Relaxed structures: Hf2Ge

Biaxial strain was applied to Hf2Ge in the (110) plane. Positive strain is tensile. The atoms and the rest of the lattice relaxed, so that the only stress is the imposed one.

Hf2Ge (I4/mcm), relaxed in r2SCAN (our DFT code):
{"group": "I4/mcm", "cell": {"a": 6.596, "c": 5.294}, "sites": [["Ge", "4a", 0, 0, 0.25], ["Hf", "8h", 0.1554, 0.3446, 0.5]]}

Hf2Ge (I4/mcm), relaxed in r2SCAN+SOC (our DFT code):
{"group": "I4/mcm", "cell": {"a": 6.592, "c": 5.29}, "sites": [["Ge", "4a", 0, 0, 0.25], ["Hf", "8h", 0.1555, 0.3445, 0.5]]}

Hf2Ge (I4/mcm), relaxed in HSE06 (our DFT code):
{"group": "I4/mcm", "cell": {"a": 6.634, "c": 5.273}, "sites": [["Ge", "4a", 0, 0, 0.25], ["Hf", "8h", 0.1549, 0.3451, 0]]}

Hf2Ge (I4/mcm), -1.6% biaxial strain in the (110) plane, relaxed in r2SCAN (our DFT code):
{"group": "Fmmm", "cell": {"a": 5.21, "b": 9.18, "c": 9.427}, "sites": [["Ge", "8f", 0.25, 0.25, 0.25], ["Hf", "8h", 0, 0.1565, 0.5], ["Hf", "8i", 0, 0, 0.1537]]}

Hf2Ge (I4/mcm), -1.6% biaxial strain in the (110) plane, relaxed in PBEsol (our DFT code):
{"group": "Fmmm", "cell": {"a": 5.177, "b": 9.108, "c": 9.356}, "sites": [["Ge", "8f", 0.25, 0.25, 0.25], ["Hf", "8h", 0, 0.1568, 0], ["Hf", "8i", 0, 0, 0.3462]]}

Hf2Ge (I4/mcm), -1.6% biaxial strain in the (110) plane, relaxed in r2SCAN+SOC (our DFT code):
{"group": "Fmmm", "cell": {"a": 5.205, "b": 9.173, "c": 9.421}, "sites": [["Ge", "8f", 0.25, 0.25, 0.25], ["Hf", "8h", 0, 0.1566, 0.5], ["Hf", "8i", 0, 0, 0.1537]]}

Hf2Ge (I4/mcm), -1.6% biaxial strain in the (110) plane, relaxed in HSE06 (our DFT code):
{"group": "Fmmm", "cell": {"a": 5.188, "b": 9.232, "c": 9.478}, "sites": [["Ge", "8f", 0.25, 0.25, 0.25], ["Hf", "8h", 0, 0.1559, 0], ["Hf", "8i", 0, 0, 0.3469]]}

Hf2Ge (I4/mcm), -0.8% biaxial strain in the (110) plane, relaxed in r2SCAN (our DFT code):
{"group": "Fmmm", "cell": {"a": 5.252, "b": 9.254, "c": 9.376}, "sites": [["Ge", "8f", 0.25, 0.25, 0.25], ["Hf", "8h", 0, 0.156, 0.5], ["Hf", "8i", 0, 0, 0.1546]]}

Hf2Ge (I4/mcm), -0.8% biaxial strain in the (110) plane, relaxed in PBEsol (our DFT code):
{"group": "Fmmm", "cell": {"a": 5.22, "b": 9.182, "c": 9.305}, "sites": [["Ge", "8f", 0.25, 0.25, 0.25], ["Hf", "8h", 0, 0.1562, 0.5], ["Hf", "8i", 0, 0, 0.1547]]}

Hf2Ge (I4/mcm), -0.8% biaxial strain in the (110) plane, relaxed in r2SCAN+SOC (our DFT code):
{"group": "Fmmm", "cell": {"a": 5.248, "b": 9.248, "c": 9.37}, "sites": [["Ge", "8f", 0.25, 0.25, 0.25], ["Hf", "8h", 0, 0.156, 0], ["Hf", "8i", 0, 0, 0.3454]]}

Hf2Ge (I4/mcm), -0.8% biaxial strain in the (110) plane, relaxed in HSE06 (our DFT code):
{"group": "Fmmm", "cell": {"a": 5.23, "b": 9.307, "c": 9.43}, "sites": [["Ge", "8f", 0.25, 0.25, 0.25], ["Hf", "8h", 0, 0.1553, 0.5], ["Hf", "8i", 0, 0, 0.1539]]}

Hf2Ge (I4/mcm), +0.8% biaxial strain in the (110) plane, relaxed in r2SCAN (our DFT code):
{"group": "Fmmm", "cell": {"a": 5.337, "b": 9.283, "c": 9.403}, "sites": [["Ge", "8f", 0.25, 0.25, 0.25], ["Hf", "8h", 0, 0.1562, 0], ["Hf", "8i", 0, 0, 0.3451]]}

Hf2Ge (I4/mcm), +0.8% biaxial strain in the (110) plane, relaxed in PBEsol (our DFT code):
{"group": "Fmmm", "cell": {"a": 5.304, "b": 9.209, "c": 9.33}, "sites": [["Ge", "8f", 0.25, 0.25, 0.25], ["Hf", "8h", 0, 0.1564, 0.5], ["Hf", "8i", 0, 0, 0.155]]}

Hf2Ge (I4/mcm), +0.8% biaxial strain in the (110) plane, relaxed in r2SCAN+SOC (our DFT code):
{"group": "Fmmm", "cell": {"a": 5.332, "b": 9.277, "c": 9.397}, "sites": [["Ge", "8f", 0.25, 0.25, 0.25], ["Hf", "8h", 0, 0.1563, 0], ["Hf", "8i", 0, 0, 0.345]]}

Hf2Ge (I4/mcm), +0.8% biaxial strain in the (110) plane, relaxed in HSE06 (our DFT code):
{"group": "Fmmm", "cell": {"a": 5.314, "b": 9.332, "c": 9.457}, "sites": [["Ge", "8f", 0.25, 0.25, 0.25], ["Hf", "8h", 0, 0.1559, 0], ["Hf", "8i", 0, 0, 0.3455]]}

Hf2Ge (I4/mcm), +1.6% biaxial strain in the (110) plane, relaxed in r2SCAN (our DFT code):
{"group": "Fmmm", "cell": {"a": 5.379, "b": 9.239, "c": 9.478}, "sites": [["Ge", "8f", 0.25, 0.25, 0.25], ["Hf", "8h", 0, 0.1571, 0], ["Hf", "8i", 0, 0, 0.3456]]}

Hf2Ge (I4/mcm), +1.6% biaxial strain in the (110) plane, relaxed in PBEsol (our DFT code):
{"group": "Fmmm", "cell": {"a": 5.346, "b": 9.163, "c": 9.404}, "sites": [["Ge", "8f", 0.25, 0.25, 0.25], ["Hf", "8h", 0, 0.1573, 0], ["Hf", "8i", 0, 0, 0.3455]]}

Hf2Ge (I4/mcm), +1.6% biaxial strain in the (110) plane, relaxed in LDA (GPAW):
{"group": "Fmmm", "cell": {"a": 5.305, "b": 9.072, "c": 9.318}, "sites": [["Ge", "8f", 0.25, 0.25, 0.25], ["Hf", "8h", 0, 0.1572, 0], ["Hf", "8i", 0, 0, 0.3458]]}

Hf2Ge (I4/mcm), +1.6% biaxial strain in the (110) plane, relaxed in r2SCAN+SOC (our DFT code):
{"group": "Fmmm", "cell": {"a": 5.375, "b": 9.232, "c": 9.472}, "sites": [["Ge", "8f", 0.25, 0.25, 0.25], ["Hf", "8h", 0, 0.1572, 0], ["Hf", "8i", 0, 0, 0.3456]]}

Hf2Ge (I4/mcm), +1.6% biaxial strain in the (110) plane, relaxed in HSE06 (our DFT code):
{"group": "Fmmm", "cell": {"a": 5.356, "b": 9.28, "c": 9.532}, "sites": [["Ge", "8f", 0.25, 0.25, 0.25], ["Hf", "8h", 0, 0.157, 0], ["Hf", "8i", 0, 0, 0.346]]}

Hf2Ge (I4/mcm), +1.6% biaxial strain in the (110) plane, other dimensions held, relaxed in r2SCAN (our DFT code):
{"group": "Fmmm", "cell": {"a": 5.379, "b": 9.329, "c": 9.478}, "sites": [["Ge", "8f", 0.25, 0.25, 0.25], ["Hf", "8h", 0, 0.1565, 0.5], ["Hf", "8i", 0, 0, 0.1548]]}

Hf2Ge (I4/mcm), +1.6% biaxial strain in the (110) plane, other dimensions held, relaxed in PBEsol (our DFT code):
{"group": "Fmmm", "cell": {"a": 5.346, "b": 9.256, "c": 9.404}, "sites": [["Ge", "8f", 0.25, 0.25, 0.25], ["Hf", "8h", 0, 0.1567, 0], ["Hf", "8i", 0, 0, 0.3451]]}

Hf2Ge (I4/mcm), +1.6% biaxial strain in the (110) plane, other dimensions held, relaxed in r2SCAN+SOC (our DFT code):
{"group": "Fmmm", "cell": {"a": 5.375, "b": 9.323, "c": 9.472}, "sites": [["Ge", "8f", 0.25, 0.25, 0.25], ["Hf", "8h", 0, 0.1566, 0.5], ["Hf", "8i", 0, 0, 0.1549]]}

Hf2Ge (I4/mcm), +1.6% biaxial strain in the (110) plane, other dimensions held, relaxed in HSE06 (our DFT code):
{"group": "Fmmm", "cell": {"a": 5.356, "b": 9.382, "c": 9.532}, "sites": [["Ge", "8f", 0.25, 0.25, 0.25], ["Hf", "8h", 0, 0.1562, 0], ["Hf", "8i", 0, 0, 0.3456]]}
